Relaxed structures: TiMoSe2Te2

Superlattices of TiMoSe2Te2 and VMoSe2Te2 were built with (0001) interfaces. Each has n planes of Ti and then n of V, and n was varied. Indices refer to the conventional cell of the ordered crystal (P3m1). Each stands free: its atoms and lattice relaxed, so the two kinds of layer share one in-plane lattice. The two pure crystals are given unstrained, in the same structure.

TiMoSe2Te2 (P3m1), relaxed in r2SCAN+rVV10 (VASP):
{"group": "P3m1", "cell": {"a": 3.52, "c": 26.899}, "sites": [["Mo", "1c", "2/3", "1/3", 0.3665], ["Mo", "1c", "2/3", "1/3", 0.8857], ["Se", "1b", "1/3", "2/3", 0.9438], ["Se", "1c", "2/3", "1/3", 0.0595], ["Se", "1c", "2/3", "1/3", 0.1778], ["Se", "1c", "2/3", "1/3", 0.6933], ["Te", "1b", "1/3", "2/3", 0.2995], ["Te", "1b", "1/3", "2/3", 0.4338], ["Te", "1b", "1/3", "2/3", 0.8179], ["Te", "1c", "2/3", "1/3", 0.5665], ["Ti", "1b", "1/3", "2/3", 0.1186], ["Ti", "1b", "1/3", "2/3", 0.6371]]}

TiMoSe2Te2 (P3m1), relaxed in rev-vdW-DF2 (VASP):
{"group": "P3m1", "cell": {"a": 3.503, "c": 26.631}, "sites": [["Mo", "1c", "2/3", "1/3", 0.3663], ["Mo", "1c", "2/3", "1/3", 0.8859], ["Se", "1b", "1/3", "2/3", 0.9452], ["Se", "1c", "2/3", "1/3", 0.0589], ["Se", "1c", "2/3", "1/3", 0.1794], ["Se", "1c", "2/3", "1/3", 0.6943], ["Te", "1b", "1/3", "2/3", 0.2978], ["Te", "1b", "1/3", "2/3", 0.4351], ["Te", "1b", "1/3", "2/3", 0.8165], ["Te", "1c", "2/3", "1/3", 0.5646], ["Ti", "1b", "1/3", "2/3", 0.119], ["Ti", "1b", "1/3", "2/3", 0.6371]]}

TiVMo2Se4Te4 (P3m1), 1 + 1 superlattice, spin-polarized, relaxed in rev-vdW-DF2 (VASP):
{"group": "P3m1", "cell": {"a": 3.464, "c": 26.615}, "sites": [["Mo", "1c", "2/3", "1/3", 0.3644], ["Mo", "1c", "2/3", "1/3", 0.8874], ["Se", "1b", "1/3", "2/3", 0.9473], ["Se", "1c", "2/3", "1/3", 0.061], ["Se", "1c", "2/3", "1/3", 0.1774], ["Se", "1c", "2/3", "1/3", 0.6952], ["Te", "1b", "1/3", "2/3", 0.2954], ["Te", "1b", "1/3", "2/3", 0.4339], ["Te", "1b", "1/3", "2/3", 0.8174], ["Te", "1c", "2/3", "1/3", 0.564], ["Ti", "1b", "1/3", "2/3", 0.6373], ["V", "1b", "1/3", "2/3", 0.1192]]}

TiVMo2Se4Te4 (P3m1), 2 + 2 superlattice, spin-polarized, relaxed in r2SCAN+rVV10 (VASP):
{"group": "P3m1", "cell": {"a": 3.49, "c": 53.692}, "sites": [["Mo", "1c", "2/3", "1/3", 0.1835], ["Mo", "1c", "2/3", "1/3", 0.4413], ["Mo", "1c", "2/3", "1/3", 0.6831], ["Mo", "1c", "2/3", "1/3", 0.9445], ["Se", "1b", "1/3", "2/3", 0.4706], ["Se", "1b", "1/3", "2/3", 0.9738], ["Se", "1c", "2/3", "1/3", 0.0317], ["Se", "1c", "2/3", "1/3", 0.089], ["Se", "1c", "2/3", "1/3", 0.3451], ["Se", "1c", "2/3", "1/3", 0.5286], ["Se", "1c", "2/3", "1/3", 0.5881], ["Se", "1c", "2/3", "1/3", 0.8475], ["Te", "1b", "1/3", "2/3", 0.1497], ["Te", "1b", "1/3", "2/3", 0.2174], ["Te", "1b", "1/3", "2/3", 0.4071], ["Te", "1b", "1/3", "2/3", 0.6493], ["Te", "1b", "1/3", "2/3", 0.7171], ["Te", "1b", "1/3", "2/3", 0.9103], ["Te", "1c", "2/3", "1/3", 0.2836], ["Te", "1c", "2/3", "1/3", 0.7837], ["Ti", "1b", "1/3", "2/3", 0.5583], ["Ti", "1b", "1/3", "2/3", 0.8192], ["V", "1b", "1/3", "2/3", 0.0603], ["V", "1b", "1/3", "2/3", 0.3174]]}

TiVMo2Se4Te4 (P3m1), 2 + 2 superlattice, spin-polarized, relaxed in rev-vdW-DF2 (VASP):
{"group": "P3m1", "cell": {"a": 3.469, "c": 53.127}, "sites": [["Mo", "1c", "2/3", "1/3", 0.1835], ["Mo", "1c", "2/3", "1/3", 0.4413], ["Mo", "1c", "2/3", "1/3", 0.6828], ["Mo", "1c", "2/3", "1/3", 0.9442], ["Se", "1b", "1/3", "2/3", 0.4713], ["Se", "1b", "1/3", "2/3", 0.9742], ["Se", "1c", "2/3", "1/3", 0.0313], ["Se", "1c", "2/3", "1/3", 0.0896], ["Se", "1c", "2/3", "1/3", 0.346], ["Se", "1c", "2/3", "1/3", 0.5282], ["Se", "1c", "2/3", "1/3", 0.5889], ["Se", "1c", "2/3", "1/3", 0.8481], ["Te", "1b", "1/3", "2/3", 0.1489], ["Te", "1b", "1/3", "2/3", 0.2182], ["Te", "1b", "1/3", "2/3", 0.4063], ["Te", "1b", "1/3", "2/3", 0.6482], ["Te", "1b", "1/3", "2/3", 0.7175], ["Te", "1b", "1/3", "2/3", 0.9092], ["Te", "1c", "2/3", "1/3", 0.2836], ["Te", "1c", "2/3", "1/3", 0.7824], ["Ti", "1b", "1/3", "2/3", 0.5585], ["Ti", "1b", "1/3", "2/3", 0.8191], ["V", "1b", "1/3", "2/3", 0.0604], ["V", "1b", "1/3", "2/3", 0.3181]]}

VMoSe2Te2 (P3m1), spin-polarized, relaxed in r2SCAN+rVV10 (VASP):
{"group": "P3m1", "cell": {"a": 3.456, "c": 26.889}, "sites": [["Mo", "1c", "2/3", "1/3", 0.3671], ["Mo", "1c", "2/3", "1/3", 0.8856], ["Se", "1b", "1/3", "2/3", 0.9446], ["Se", "1c", "2/3", "1/3", 0.0609], ["Se", "1c", "2/3", "1/3", 0.1762], ["Se", "1c", "2/3", "1/3", 0.6918], ["Te", "1b", "1/3", "2/3", 0.299], ["Te", "1b", "1/3", "2/3", 0.4352], ["Te", "1b", "1/3", "2/3", 0.8169], ["Te", "1c", "2/3", "1/3", 0.5682], ["V", "1b", "1/3", "2/3", 0.1185], ["V", "1b", "1/3", "2/3", 0.6361]]}

VMoSe2Te2 (P3m1), spin-polarized, relaxed in rev-vdW-DF2 (VASP):
{"group": "P3m1", "cell": {"a": 3.436, "c": 26.477}, "sites": [["Mo", "1c", "2/3", "1/3", 0.3666], ["Mo", "1c", "2/3", "1/3", 0.8851], ["Se", "1b", "1/3", "2/3", 0.9457], ["Se", "1c", "2/3", "1/3", 0.0601], ["Se", "1c", "2/3", "1/3", 0.1777], ["Se", "1c", "2/3", "1/3", 0.6935], ["Te", "1b", "1/3", "2/3", 0.2966], ["Te", "1b", "1/3", "2/3", 0.4367], ["Te", "1b", "1/3", "2/3", 0.8144], ["Te", "1c", "2/3", "1/3", 0.5675], ["V", "1b", "1/3", "2/3", 0.1189], ["V", "1b", "1/3", "2/3", 0.6371]]}
